Relaxed structures: In3GaP2As2

In In3GaP2As2, every Ga atom was replaced by B or Al. Each began in the structure of In3GaP2As2, and the atoms and the lattice relaxed within its symmetry.

In3BP2As2 (Cmm2), relaxed in PBEsol (VASP):
{"group": "Cmm2", "cell": {"a": 7.924, "b": 8.034, "c": 5.647}, "sites": [["As", "4e", 0, 0.2147, 0.7868], ["B", "2a", 0, 0, 0.0166], ["In", "2b", 0, 0.5, 0.0027], ["In", "4c", 0.25, 0.25, 0.4902], ["P", "4d", 0.2141, 0, 0.2163]]}

In3BP2As2 (Cmm2), relaxed in r2SCAN (VASP):
{"group": "Cmm2", "cell": {"a": 7.962, "b": 8.068, "c": 5.672}, "sites": [["As", "4e", 0, 0.2158, 0.7859], ["B", "2a", 0, 0, 0.016], ["In", "2b", 0, 0.5, 0.0029], ["In", "4c", 0.25, 0.25, 0.4907], ["P", "4d", 0.2146, 0, 0.2169]]}

In3AlP2As2 (Cmm2), relaxed in HSE06 (VASP):
{"group": "Cmm2", "cell": {"a": 8.31, "b": 8.339, "c": 5.89}, "sites": [["Al", "2a", 0, 0, 0.011], ["As", "4e", 0, 0.2385, 0.7618], ["In", "2b", 0, 0.5, 0.006], ["In", "4c", 0.25, 0.25, 0.4924], ["P", "4d", 0.2396, 0, 0.2401]]}

In3AlP2As2 (Cmm2), relaxed in PBEsol (VASP):
{"group": "Cmm2", "cell": {"a": 8.291, "b": 8.319, "c": 5.877}, "sites": [["Al", "2a", 0, 0, 0.012], ["As", "4e", 0, 0.2384, 0.7617], ["In", "2b", 0, 0.5, 0.0058], ["In", "4c", 0.25, 0.25, 0.492], ["P", "4d", 0.24, 0, 0.2403]]}
